Relaxed structures: Sn2Ge6Se7Te

One point defect at a time was put into Sn2Ge6Se7Te: Ge vacancy (site 5 of 6); Se vacancy (site 4 of 7); Te interstitial. The perfect cell has 32 atoms. Its lattice was held, and the atoms relaxed.

A neutral Ge vacancy (site 5 of 6) in Sn2Ge6Se7Te (Pm), 32-atom cell, relaxed in r2SCAN+rVV10 (doubtful: the cells may differ in a second way, such as a distortion that only some of them made, so their differences needn't come from the stated change):
31
Lattice="0 -7.8425 0 9.1544 0 -0.0175 -0.0236 3.9213 11.2546" pbc="T T T"
Sn 6.133 -5.872 1.38
Sn 6.133 -1.97 1.38
Sn 1.383 -5.917 1.515
Se 8.161 -3.921 1.487
Sn 1.383 -1.926 1.515
Se 3.247 -3.921 1.623
Se 3.381 0 1.596
Se 7.98 0 1.565
Ge 8.393 -3.921 4.118
Ge 3.267 -3.921 4.229
Ge 3.481 0 4.183
Se 0.937 -5.85 4.265
Se 5.142 -5.876 4.304
Se 0.937 -1.992 4.265
Se 5.142 -1.966 4.304
Ge 5.342 -1.967 6.85
Ge 5.342 1.967 6.85
Ge 0.668 -1.959 6.878
Ge 0.668 1.959 6.878
Se 8.122 0 7.004
Se 8.184 -3.921 7.135
Se 3.605 -3.921 7.154
Se 3.645 0 7.191
Ge 7.909 0 9.581
Ge 3.434 -3.921 9.685
Te 1.456 -1.956 9.726
Ge 3.45 0 9.726
Te 1.456 1.956 9.726
Se 6.199 -1.958 9.813
Se 6.199 1.958 9.813
Ge 7.903 -3.921 9.852

A neutral Ge vacancy (site 5 of 6) in Sn2Ge6Se7Te (Pm), 32-atom cell, relaxed in rVV10 (doubtful: the cells may differ in a second way, such as a distortion that only some of them made, so their differences needn't come from the stated change):
31
Lattice="0 -8.1226 0 9.0679 0 -0.0486 -0.061 4.0613 11.5749" pbc="T T T"
Se 7.99 0 1.423
Sn 1.375 -6.115 1.547
Sn 6 -6.091 1.457
Se 8.054 -4.061 1.485
Sn 1.375 -2.008 1.547
Sn 6 -2.032 1.457
Se 3.365 -4.061 1.584
Se 3.424 0 1.581
Ge 8.317 -4.061 4.242
Ge 3.358 -4.061 4.315
Ge 3.584 0 4.288
Se 1.01 -6.056 4.402
Se 5.282 -6.083 4.44
Se 1.01 -2.067 4.402
Se 5.282 -2.039 4.44
Ge 0.601 -2.019 7.063
Ge 5.306 -2.028 7.082
Ge 0.601 2.019 7.063
Ge 5.306 2.028 7.082
Se 8.003 -4.061 7.23
Se 7.919 0 7.19
Se 3.527 -4.061 7.315
Se 3.528 0 7.338
Ge 3.375 -4.061 9.929
Ge 7.685 0 9.856
Te 1.337 -2.033 10
Ge 3.368 0 9.971
Te 1.337 2.033 10
Se 5.9 -2.019 10.117
Se 5.9 2.019 10.117
Ge 7.666 -4.061 10.152

A neutral Se vacancy (site 4 of 7) in Sn2Ge6Se7Te (Pm), 32-atom cell, relaxed in r2SCAN+rVV10:
31
Lattice="0 -7.8425 0 9.1544 0 -0.0175 -0.0236 3.9213 11.2546" pbc="T T T"
Sn 0.442 -5.882 1.328
Sn 5.028 -5.882 1.333
Sn 0.442 -1.961 1.395
Sn 4.998 -1.961 1.388
Se 6.903 -3.914 1.71
Se 6.903 -0.007 1.71
Se 2.328 -3.921 1.793
Se 2.328 0 1.793
Se 9.064 -5.882 4.017
Se 4.528 -5.882 4.052
Se 4.504 -1.961 4.11
Se 9.064 -1.961 4.079
Ge 7.372 -3.933 4.23
Ge 7.372 0.011 4.23
Ge 2.837 -3.94 4.284
Ge 2.837 0.018 4.284
Ge 1.647 -1.961 6.935
Ge 1.632 1.961 6.886
Ge 6.354 -1.961 7.026
Se 9.123 -3.92 7.21
Se 9.123 -0.001 7.21
Ge 6.59 1.961 7.232
Se 4.79 -3.999 7.321
Se 4.79 0.077 7.321
Ge 8.253 -4.22 9.535
Se 6.939 -1.961 9.517
Ge 8.253 0.299 9.535
Te 2.343 -1.961 9.615
Te 2.311 1.961 9.593
Ge 4.23 -3.942 9.771
Ge 4.23 0.02 9.771

A neutral Se vacancy (site 4 of 7) in Sn2Ge6Se7Te (Pm), 32-atom cell, relaxed in rVV10:
31
Lattice="0 -8.1226 0 9.0679 0 -0.0486 -0.061 4.0613 11.5749" pbc="T T T"
Sn 0.438 -6.092 1.408
Sn 4.987 -6.092 1.375
Sn 4.966 -2.031 1.414
Sn 0.453 -2.031 1.463
Se 6.922 -4.055 1.667
Se 6.922 -0.006 1.667
Se 2.388 -4.062 1.809
Se 2.388 0 1.809
Se -0.009 -6.092 4.201
Se 4.589 -6.092 4.183
Se -0.007 -2.031 4.242
Se 4.558 -2.031 4.227
Ge 7.32 -4.073 4.271
Ge 7.32 0.012 4.271
Ge 2.847 -4.077 4.368
Ge 2.847 0.016 4.368
Ge 1.578 -2.031 7.139
Ge 1.572 2.031 7.098
Ge 6.201 -2.031 7.238
Se 8.928 -4.058 7.341
Se 8.928 -0.003 7.341
Se 4.591 -4.138 7.511
Se 4.591 0.077 7.511
Ge 6.421 2.031 7.46
Ge 8.185 -4.325 9.778
Se 6.781 -2.031 9.801
Ge 8.185 0.263 9.778
Te 2.142 -2.031 9.923
Te 2.141 2.031 9.902
Ge 4.098 -4.065 10.034
Ge 4.098 0.004 10.034

A neutral Te interstitial in Sn2Ge6Se7Te (Pm), 32-atom cell, relaxed in r2SCAN+rVV10:
33
Lattice="0 -7.8425 0 9.1544 0 -0.0175 -0.0236 3.9213 11.2546" pbc="T T T"
Te 7.755 -3.981 0.731
Sn 0.539 -6.091 1.352
Sn 0.539 -1.87 1.352
Sn 4.878 -5.994 1.526
Sn 4.878 -1.968 1.526
Se 2.372 -3.981 1.769
Se 2.815 -0.059 1.766
Se 6.897 -0.059 1.804
Se 6.37 -3.981 2.865
Se 0.031 -5.962 4.063
Se 0.031 -2 4.063
Se 4.332 -5.974 4.234
Se 4.332 -1.988 4.234
Ge 2.668 -3.981 4.283
Ge 2.675 -0.059 4.287
Ge 7.457 -0.059 4.261
Ge 7.815 -3.981 4.955
Ge 6.226 -2.049 6.705
Ge 6.226 1.93 6.705
Ge 1.951 -1.982 6.936
Ge 1.951 1.863 6.936
Se 0.201 -0.059 7.001
Se 4.596 -3.981 7.249
Se 4.638 -0.059 7.244
Se 0.349 -3.981 7.253
Se 7.013 -2.06 9.153
Se 7.013 1.941 9.153
Ge 8.624 -0.059 9.303
Ge 8.636 -3.981 9.617
Te 2.438 -1.98 9.662
Te 2.438 1.861 9.662
Ge 4.312 -3.981 9.766
Ge 4.41 -0.059 9.789

A neutral Te interstitial in Sn2Ge6Se7Te (Pm), 32-atom cell, relaxed in rVV10:
33
Lattice="0 -8.1226 0 9.0679 0 -0.0486 -0.061 4.0613 11.5749" pbc="T T T"
Te 7.583 -4.123 0.672
Sn 0.471 -6.281 1.372
Sn 0.471 -1.965 1.372
Sn 4.774 -6.226 1.557
Sn 4.774 -2.019 1.557
Se 2.38 -4.123 1.781
Se 6.889 -0.062 1.762
Se 2.696 -0.062 1.857
Se 6.248 -4.123 2.872
Se 0.048 -6.161 4.172
Se 0.048 -2.085 4.172
Ge 7.323 -0.062 4.29
Se 4.332 -6.207 4.364
Ge 2.63 -4.123 4.356
Se 4.332 -2.039 4.364
Ge 2.631 -0.062 4.442
Ge 7.736 -4.123 5.015
Ge 6.193 -2.118 6.947
Ge 6.193 1.995 6.947
Se 0.126 -0.062 7.138
Ge 1.929 -2.06 7.16
Ge 1.929 1.937 7.16
Se 0.295 -4.123 7.448
Se 4.502 -4.123 7.419
Se 4.572 -0.062 7.447
Se 6.909 -2.136 9.46
Ge 8.612 -0.062 9.501
Se 6.909 2.013 9.46
Ge 8.56 -4.123 9.871
Ge 4.298 -4.123 9.993
Te 2.367 -2.052 9.962
Te 2.367 1.929 9.962
Ge 4.374 -0.062 10.055
